Relaxed structures: MgCdSn2P2As2

A uniaxial stress strained MgCdSn2P2As2 along [100]. Positive strain is tensile. Indices refer to the conventional cell of the ordered crystal (P1). The atoms and the rest of the lattice relaxed, so that the only stress is the imposed one.

MgCdSn2P2As2 (P1), relaxed in HSEsol:
8
Lattice="0.0015 -5.9672 0.0013 -5.9668 -0.0002 -0.0009 2.963 2.9566 -5.8143" pbc="T T T"
Cd 2.159 -2.219 -5.812
P -2.251 -0.811 -4.355
As 0.676 2.147 -4.341
Sn -0.844 -2.299 -2.907
Mg -3.688 0.677 -2.907
P -2.308 -3.734 -1.466
As 0.7 -0.805 -1.466
Sn -3.778 -2.326 -0.001

MgCdSn2P2As2 (P1), -1.5% uniaxial strain along [100], relaxed in HSE06:
8
Lattice="0.0007 -6.0493 0.0009 -5.9284 -0.001 -0.0019 2.9433 2.9973 -5.8987" pbc="T T T"
Sn -0.81 0.637 -5.893
P -2.244 -0.817 -4.414
As 0.679 2.173 -4.402
Sn -0.841 -2.331 -2.955
Mg -3.663 0.685 -2.941
P -2.303 -3.778 -1.493
As 0.7 -0.826 -1.49
Cd -0.799 -5.244 -0.008

MgCdSn2P2As2 (P1), -1.5% uniaxial strain along [100], relaxed in PBEsol:
8
Lattice="0.0006 -6.0235 -0.0006 -5.9005 -0.0011 0 2.9314 2.983 -5.8885" pbc="T T T"
Sn -0.808 0.637 -5.882
P -2.249 -0.828 -4.415
As 0.702 2.166 -4.398
Sn -0.833 -2.325 -2.951
Mg -3.637 0.673 -2.933
P -2.288 -3.776 -1.485
As 0.685 -0.799 -1.48
Cd -0.803 -5.214 -0.009

MgCdSn2P2As2 (P1), -1.5% uniaxial strain along [100], relaxed in r2SCAN:
8
Lattice="0.0008 -6.0486 0.0021 -5.9276 -0.001 -0.0012 2.9436 2.9981 -5.9054" pbc="T T T"
Sn -0.81 0.641 -5.899
P -2.248 -0.817 -4.418
As 0.689 2.172 -4.407
Sn -0.837 -2.332 -2.958
Mg -3.665 0.683 -2.944
P -2.303 -3.783 -1.495
As 0.699 -0.818 -1.49
Cd -0.801 -5.241 -0.006

MgCdSn2P2As2 (P1), -1.5% uniaxial strain along [100], relaxed in HSEsol:
8
Lattice="0.0006 -5.9982 0.0007 -5.8773 -0.0011 -0.0008 2.919 2.9718 -5.8485" pbc="T T T"
Sn -0.803 0.634 -5.842
P -2.228 -0.817 -4.381
As 0.678 2.159 -4.368
Sn -0.831 -2.312 -2.93
Mg -3.631 0.678 -2.915
P -2.278 -3.747 -1.476
As 0.689 -0.815 -1.474
Cd -0.793 -5.202 -0.008

MgCdSn2P2As2 (P1), +1.5% uniaxial strain along [100], relaxed in HSE06:
8
Lattice="0.0025 -5.9899 0.002 -6.109 0.0007 -0.002 3.0321 2.9681 -5.8313" pbc="T T T"
Cd 2.21 -2.226 -5.819
P -2.292 -0.808 -4.364
As 0.675 2.15 -4.349
Sn -0.866 -2.306 -2.911
Mg -3.776 0.682 -2.925
P -2.366 -3.75 -1.474
As 0.721 -0.807 -1.475
Sn -3.868 -2.336 -0.008

MgCdSn2P2As2 (P1), +1.5% uniaxial strain along [100], relaxed in PBEsol:
8
Lattice="0.0031 -5.9592 0.0005 -6.0803 0.0013 0 3.0194 2.9511 -5.8205" pbc="T T T"
Cd 2.194 -2.209 -5.806
P -2.296 -0.817 -4.365
As 0.695 2.14 -4.343
Sn -0.858 -2.297 -2.905
Mg -3.749 0.67 -2.918
P -2.348 -3.747 -1.465
As 0.706 -0.776 -1.466
Sn -3.853 -2.32 -0.009

MgCdSn2P2As2 (P1), +1.5% uniaxial strain along [100], relaxed in r2SCAN:
8
Lattice="0.0026 -5.9886 0.003 -6.1082 0.0008 -0.0013 3.0324 2.9685 -5.8369" pbc="T T T"
Cd 2.21 -2.223 -5.823
P -2.298 -0.807 -4.367
As 0.684 2.15 -4.353
Sn -0.864 -2.306 -2.912
Mg -3.779 0.681 -2.927
P -2.365 -3.756 -1.475
As 0.721 -0.799 -1.476
Sn -3.867 -2.334 -0.007

MgCdSn2P2As2 (P1), +1.5% uniaxial strain along [100], relaxed in HSEsol:
8
Lattice="0.0026 -5.9375 0.0018 -6.0563 0.0008 -0.0009 3.0069 2.9419 -5.7806" pbc="T T T"
Cd 2.192 -2.208 -5.767
P -2.275 -0.806 -4.33
As 0.673 2.135 -4.314
Sn -0.857 -2.286 -2.885
Mg -3.744 0.675 -2.899
P -2.339 -3.72 -1.456
As 0.71 -0.795 -1.459
Sn -3.835 -2.314 -0.008

MgCdSn2P2As2 (P1), +3% uniaxial strain along [100], relaxed in HSE06:
8
Lattice="0.0036 -5.9623 0.0024 -6.1993 0.0018 -0.0022 3.0763 2.9544 -5.7984" pbc="T T T"
Cd 2.243 -2.216 -5.777
P -2.317 -0.803 -4.339
As 0.673 2.139 -4.323
Sn -0.879 -2.294 -2.889
Mg -3.832 0.68 -2.917
P -2.397 -3.736 -1.465
As 0.732 -0.798 -1.468
Sn -3.925 -2.325 -0.014

MgCdSn2P2As2 (P1), +3% uniaxial strain along [100], relaxed in PBEsol:
8
Lattice="0.0046 -5.929 0.0009 -6.1701 0.0029 -0.0001 3.0632 2.9358 -5.7872" pbc="T T T"
Cd 2.227 -2.2 -5.762
P -2.32 -0.812 -4.341
As 0.692 2.127 -4.316
Sn -0.871 -2.284 -2.883
Mg -3.804 0.67 -2.911
P -2.379 -3.733 -1.455
As 0.717 -0.766 -1.46
Sn -3.909 -2.308 -0.017

MgCdSn2P2As2 (P1), +3% uniaxial strain along [100], relaxed in r2SCAN:
8
Lattice="0.0036 -5.9609 0.0034 -6.1985 0.0019 -0.0014 3.0766 2.9545 -5.8034" pbc="T T T"
Cd 2.244 -2.213 -5.781
P -2.322 -0.802 -4.342
As 0.682 2.139 -4.327
Sn -0.877 -2.294 -2.89
Mg -3.835 0.679 -2.919
P -2.397 -3.743 -1.466
As 0.732 -0.791 -1.468
Sn -3.924 -2.323 -0.013

MgCdSn2P2As2 (P1), +3% uniaxial strain along [100], relaxed in HSEsol:
8
Lattice="0.0038 -5.9092 0.0023 -6.1458 0.0021 -0.0011 3.0507 2.9277 -5.7473" pbc="T T T"
Cd 2.225 -2.199 -5.724
P -2.299 -0.802 -4.306
As 0.671 2.124 -4.287
Sn -0.869 -2.274 -2.863
Mg -3.8 0.674 -2.891
As 0.721 -0.786 -1.451
P -2.37 -3.707 -1.447
Sn -3.891 -2.302 -0.015

MgCdSn2P2As2 (P1), +3% uniaxial strain along [100], other dimensions held, relaxed in HSE06:
8
Lattice="0.0016 -6.0189 0.0015 -6.1993 -0.0002 -0.002 3.0774 2.9825 -5.8647" pbc="T T T"
Cd 2.245 -2.237 -5.849
P -2.317 -0.812 -4.39
As 0.674 2.162 -4.375
Sn -0.881 -2.317 -2.926
Mg -3.833 0.686 -2.944
P -2.398 -3.766 -1.481
As 0.731 -0.816 -1.484
Sn -3.924 -2.349 -0.01

MgCdSn2P2As2 (P1), +3% uniaxial strain along [100], other dimensions held, relaxed in PBEsol:
8
Lattice="0.0018 -5.9907 0 -6.1701 0 0 3.0647 2.9669 -5.8543" pbc="T T T"
Cd 2.23 -2.223 -5.837
P -2.323 -0.821 -4.391
As 0.694 2.154 -4.371
Sn -0.874 -2.309 -2.92
Mg -3.806 0.676 -2.938
P -2.38 -3.767 -1.472
As 0.716 -0.786 -1.475
Sn -3.908 -2.336 -0.011

MgCdSn2P2As2 (P1), +3% uniaxial strain along [100], other dimensions held, relaxed in r2SCAN:
8
Lattice="0.0016 -6.0181 0.0026 -6.1985 -0.0002 -0.0014 3.0776 2.9831 -5.8712" pbc="T T T"
Cd 2.245 -2.235 -5.855
P -2.323 -0.811 -4.393
As 0.683 2.162 -4.38
Sn -0.878 -2.317 -2.928
Mg -3.836 0.685 -2.947
P -2.398 -3.773 -1.483
As 0.731 -0.808 -1.484
Sn -3.924 -2.347 -0.009

MgCdSn2P2As2 (P1), +3% uniaxial strain along [100], other dimensions held, relaxed in HSEsol:
8
Lattice="0.0016 -5.9673 0.0012 -6.1458 -0.0003 -0.0008 3.052 2.9566 -5.8144" pbc="T T T"
Cd 2.226 -2.221 -5.798
P -2.3 -0.811 -4.357
As 0.672 2.148 -4.341
Sn -0.871 -2.297 -2.9
Mg -3.801 0.679 -2.919
P -2.371 -3.737 -1.463
As 0.719 -0.804 -1.467
Sn -3.891 -2.328 -0.01
